Relaxed structures: Y3Sc2AlN6

One point defect at a time was put into Y3Sc2AlN6: Sc vacancy (site 2 of 2); Y-on-Sc antisite (site 2 of 2). The perfect cell has 36 atoms. Its lattice was held, and the atoms relaxed.

A neutral Sc vacancy (site 2 of 2) in Y3Sc2AlN6 (P3m1), 36-atom cell, spin-polarized, relaxed in PBE (VASP):
{"group": "P31m", "cell": {"a": 5.716, "c": 16.047}, "sites": [["Al", "1a", 0, 0, 0.8398], ["Al", "2b", "1/3", "2/3", 0.8394], ["N", "1a", 0, 0, 0.0682], ["N", "1a", 0, 0, 0.5917], ["N", "2b", "1/3", "2/3", 0.0672], ["N", "2b", "1/3", "2/3", 0.5928], ["N", "3c", 0, 0.333, 0.9091], ["N", "3c", 0, 0.3606, 0.4151], ["N", "3c", 0, 0.6394, 0.2448], ["N", "3c", 0, 0.6666, 0.7711], ["Sc", "2b", "1/3", "2/3", 0.33], ["Sc", "3c", 0, 0.663, 0.9904], ["Y", "3c", 0, 0.3261, 0.1637], ["Y", "3c", 0, 0.3353, 0.6797], ["Y", "3c", 0, 0.6733, 0.4966]]}

A neutral Y-on-Sc antisite (site 2 of 2) in Y3Sc2AlN6 (P3m1), 36-atom cell, relaxed in PBE (VASP):
{"group": "P31m", "cell": {"a": 5.716, "c": 16.047}, "sites": [["Al", "1a", 0, 0, 0.8395], ["Al", "2b", "1/3", "2/3", 0.8395], ["N", "1a", 0, 0, 0.068], ["N", "1a", 0, 0, 0.5929], ["N", "2b", "1/3", "2/3", 0.0681], ["N", "2b", "1/3", "2/3", 0.5928], ["N", "3c", 0, 0.3333, 0.9093], ["N", "3c", 0, 0.3414, 0.4134], ["N", "3c", 0, 0.6579, 0.2472], ["N", "3c", 0, 0.6667, 0.771], ["Sc", "2b", "1/3", "2/3", 0.3297], ["Sc", "3c", 0, 0.6667, 0.9874], ["Y", "1a", 0, 0, 0.3298], ["Y", "3c", 0, 0.3333, 0.6823], ["Y", "3c", 0, 0.334, 0.1569], ["Y", "3c", 0, 0.6661, 0.5025]]}
